Relaxed structures: Lu2Te3

In Lu2Te3, one Lu atom in 12 (site 2 of 3) was replaced by Sc or Zr. All runs used one cell of 30 atoms, in which the atoms and the lattice relaxed.

Lu2Te3 (R-3), relaxed in r2SCAN+D3(BJ)-ATM:
{"group": "R-3", "cell": {"a": 7.391, "c": 21.133}, "sites": [["Lu", "3a", 0, 0, 0], ["Lu", "3b", 0, 0, 0.5], ["Lu", "6c", 0, 0, 0.1744], ["Te", "18f", 0.0036, 0.6591, 0.7509]]}

Sc substituting for Lu (site 2 of 3) in Lu2Te3 (R-3), 1 in 12, relaxed in r2SCAN:
{"group": "P-3", "cell": {"a": 7.41, "c": 21.224}, "sites": [["Lu", "1a", 0, 0, 0], ["Lu", "2c", 0, 0, 0.1754], ["Lu", "2d", "1/3", "2/3", 0.1594], ["Lu", "2d", "1/3", "2/3", 0.3347], ["Lu", "2d", "1/3", "2/3", 0.5093], ["Lu", "2d", "1/3", "2/3", 0.8327], ["Sc", "1b", 0, 0, 0.5], ["Te", "6g", 0.0047, 0.3462, 0.2495], ["Te", "6g", 0.0078, 0.3284, 0.9148], ["Te", "6g", 0.0156, 0.6831, 0.4196]]}

Sc substituting for Lu (site 2 of 3) in Lu2Te3 (R-3), 1 in 12, relaxed in PBEsol:
{"group": "P-3", "cell": {"a": 7.28, "c": 20.958}, "sites": [["Lu", "1a", 0, 0, 0], ["Lu", "2c", 0, 0, 0.1733], ["Lu", "2d", "1/3", "2/3", 0.1616], ["Lu", "2d", "1/3", "2/3", 0.3348], ["Lu", "2d", "1/3", "2/3", 0.5074], ["Lu", "2d", "1/3", "2/3", 0.8327], ["Sc", "1b", 0, 0, 0.5], ["Te", "6g", 0.0009, 0.3408, 0.2511], ["Te", "6g", 0.0062, 0.3321, 0.9163], ["Te", "6g", 0.011, 0.6826, 0.4182]]}

Sc substituting for Lu (site 2 of 3) in Lu2Te3 (R-3), 1 in 12, relaxed in r2SCAN+D3(BJ)-ATM:
{"group": "P-3", "cell": {"a": 7.364, "c": 21.098}, "sites": [["Lu", "1a", 0, 0, 0], ["Lu", "2c", 0, 0, 0.1748], ["Lu", "2d", "1/3", "2/3", 0.1601], ["Lu", "2d", "1/3", "2/3", 0.3348], ["Lu", "2d", "1/3", "2/3", 0.5087], ["Lu", "2d", "1/3", "2/3", 0.8327], ["Sc", "1b", 0, 0, 0.5], ["Te", "6g", 0.0029, 0.3438, 0.2503], ["Te", "6g", 0.0071, 0.3301, 0.9155], ["Te", "6g", 0.0132, 0.6825, 0.4189]]}

Sc substituting for Lu (site 2 of 3) in Lu2Te3 (R-3), 1 in 12, relaxed in HSE06:
{"group": "P-3", "cell": {"a": 7.427, "c": 21.319}, "sites": [["Lu", "1a", 0, 0, 0], ["Lu", "2c", 0, 0, 0.1759], ["Lu", "2d", "1/3", "2/3", 0.1592], ["Lu", "2d", "1/3", "2/3", 0.335], ["Lu", "2d", "1/3", "2/3", 0.51], ["Lu", "2d", "1/3", "2/3", 0.8326], ["Sc", "1b", 0, 0, 0.5], ["Te", "6g", 0.0052, 0.3476, 0.2493], ["Te", "6g", 0.0086, 0.3278, 0.9144], ["Te", "6g", 0.0178, 0.6857, 0.4203]]}

Zr substituting for Lu (site 2 of 3) in Lu2Te3 (R-3), 1 in 12, spin-polarized, relaxed in r2SCAN:
{"group": "P-3", "cell": {"a": 7.394, "c": 21.237}, "sites": [["Lu", "1a", 0, 0, 0], ["Lu", "2c", 0, 0, 0.1752], ["Lu", "2d", "1/3", "2/3", 0.1599], ["Lu", "2d", "1/3", "2/3", 0.3347], ["Lu", "2d", "1/3", "2/3", 0.5072], ["Lu", "2d", "1/3", "2/3", 0.8327], ["Te", "6g", 0.004, 0.3454, 0.2498], ["Te", "6g", 0.0074, 0.3287, 0.9148], ["Te", "6g", 0.0111, 0.6798, 0.4188], ["Zr", "1b", 0, 0, 0.5]]}

Zr substituting for Lu (site 2 of 3) in Lu2Te3 (R-3), 1 in 12, spin-polarized, relaxed in PBEsol (doubtful):
{"group": "P-3", "cell": {"a": 7.242, "c": 20.973}, "sites": [["Lu", "1a", 0, 0, 0], ["Lu", "2c", 0, 0, 0.1728], ["Lu", "2d", "1/3", "2/3", 0.1633], ["Lu", "2d", "1/3", "2/3", 0.3345], ["Lu", "2d", "1/3", "2/3", 0.5042], ["Lu", "2d", "1/3", "2/3", 0.8326], ["Te", "6g", 0.0011, 0.6618, 0.7479], ["Te", "6g", 0.0036, 0.6781, 0.4171], ["Te", "6g", 0.0048, 0.3328, 0.9163], ["Zr", "1b", 0, 0, 0.5]]}

Zr substituting for Lu (site 2 of 3) in Lu2Te3 (R-3), 1 in 12, spin-polarized, relaxed in r2SCAN+D3(BJ)-ATM:
{"group": "P-3", "cell": {"a": 7.349, "c": 21.106}, "sites": [["Lu", "1a", 0, 0, 0], ["Lu", "2c", 0, 0, 0.1746], ["Lu", "2d", "1/3", "2/3", 0.1606], ["Lu", "2d", "1/3", "2/3", 0.3346], ["Lu", "2d", "1/3", "2/3", 0.5066], ["Lu", "2d", "1/3", "2/3", 0.8327], ["Te", "6g", 0.0021, 0.3428, 0.2506], ["Te", "6g", 0.0066, 0.3304, 0.9155], ["Te", "6g", 0.0086, 0.679, 0.4181], ["Zr", "1b", 0, 0, 0.5]]}
